Relaxed structures from a DFT study of W on Al's site in Y3Al5O12 (Ia-3d)

They can include metastable forms and reference structures, such as a clean host or a free molecule. Learned potentials proposed many of the starting structures, and made any amorphous part.

A periodic cell (Al19O48WY12, charge -3), relaxed in DD-RSH-CAM:
80
Lattice="6.0052 6.0052 -6.0052 6.0052 6.0052 6.0052 6.0052 -6.0052 -6.0052" pbc="T T T"
O 11.396 0.788 -9.896
Al 9.004 -3.003 -8.991
Al 9.025 2.998 -9.007
Al 10.427 -0.042 -8.805
O 13.27 2.46 -8.615
O 9.264 1.17 -8.297
Al 12.021 2.994 -7.55
O 8.469 3.354 -7.221
O 6.793 -3.891 -6.619
O 7.765 -0.422 -6.577
O 11.438 1.761 -6.427
O 12.584 4.199 -6.375
Al 9 -1.545 -5.995
Y 8.977 1.456 -5.994
Al 9.21 4.421 -6.047
Y 15.095 4.53 -5.969
O 6.627 1.794 -5.666
O 10.204 -0.37 -5.433
O 13.804 6.344 -5.383
O 8.118 5.39 -5.219
O 14.434 2.667 -4.796
O 9.718 3.259 -4.834
O 8.465 -2.61 -4.746
Y 6.051 -3.228 -4.585
Al 6.009 2.959 -4.487
Y 12.022 2.971 -4.548
O 6.38 -0.499 -4.212
O 12.35 0.62 -4.211
O 11.588 5.433 -4.244
O 8.674 1.208 -3.582
O 15.365 4.789 -3.542
O 9.4 7.263 -3.547
O 7.223 3.502 -3.362
O 4.804 2.394 -3.342
O 13.219 8.428 -3.337
Y 7.424 6.049 -3.23
Y 4.529 -0.016 -3
Al 7.534 0 -3.003
Al 9.008 3.019 -3.006
Al 10.465 6.015 -3.011
Y 13.467 6.016 -3.033
Y 10.538 0.038 -2.915
O 10.795 2.462 -2.65
O 13.181 3.713 -2.746
O 4.783 -2.427 -2.642
O 2.643 1.218 -2.503
O 8.675 -1.187 -2.392
O 9.367 4.781 -2.426
O 6.421 0.593 -1.784
O 11.64 6.577 -1.806
O 5.63 5.309 -1.722
Al 11.969 3.204 -1.584
Y 5.99 3.004 -1.476
Y 12.047 9.091 -1.474
O 8.399 2.662 -1.201
O 3.578 3.363 -1.223
O 9.617 8.673 -1.187
O 4.284 -0.376 -0.695
O 10.134 0.419 -0.661
O 7.799 6.379 -0.498
O 11.314 4.283 -0.375
Al 6.005 0.01 -0.015
Y 2.777 1.42 0.045
Al 8.963 1.519 0.006
Y 9.01 4.529 -0.016
Al 6.015 5.989 0
Al 11.995 6.005 0.011
Al 9.008 7.534 0.001
W 0.22 0.221 0.222
O 5.506 1.793 0.375
O 6.598 4.22 0.415
O 11.347 10.136 0.42
O 10.226 6.42 0.595
O 9.507 2.644 1.219
Al 6.005 3.002 1.529
O 8.668 4.803 2.395
O 4.818 3.613 2.67
Al 3.007 3.006 3.007
Al 7.524 6.009 2.959
O 6.428 5.342 4.132
